Computed properties of W2MoSi5Ge (C2)

This crystal was derived from W2MoSi6 (C222; itself made from WSi2 by substitution) by replacing 16.7% of the Si by Ge in an ordered pattern.

Structure relaxed by LDA in the program Quantum ESPRESSO. Relaxed separately: the machine-learned potential PET-MAD-S 1.6.

Computing times, on virtual CPUs of a shared server
Method | k-points | One run
LDA (Quantum ESPRESSO) | 7×7×4 | 2 min on 6 CPUs
LAK (VASP) | 7×7×4 | not given
PET-MAD-S 1.6 | n/a | under 1 s on 1 CPU
One run is the wall time to compute the 9-atom cell from scratch, at fixed geometry with those k-points, plus any analysis of its bands, orbitals and charges, which differs between methods.

The crystal is monoclinic (C2). Its primitive cell in extended XYZ format, in Å:
9
Lattice="-0.0053 2.2922 3.9668 -0.0053 2.2922 -3.9668 -6.5852 0.0151 0" pbc="T T T"
Ge -3.298 2.3 2.672
Si -1.076 1.149 -0.641
Si -5.52 3.451 -0.641
Si -3.298 2.3 -2.665
Si -1.115 3.455 0.65
Si -5.48 1.144 0.65
Mo -3.298 2.3 -0.003
W -5.502 1.17 -1.994
W -1.094 3.43 -1.994

Formation energy (eV/atom): LDA gives −0.356, PET-MAD-S 1.6 gives −0.224
Volume per atom (Å³): LDA gives 13.31, PET-MAD-S 1.6 gives 13.53
Bulk modulus (GPa): PET-MAD-S 1.6 gives 193

It has no band gap in LDA.

At 0 K, PET-MAD-S 1.6 finds no imaginary vibration in a supercell of 72 atoms. Its LDA energy of mixing from W2MoSi6 and W2MoGe6 in the C222 structure is +13 meV/atom.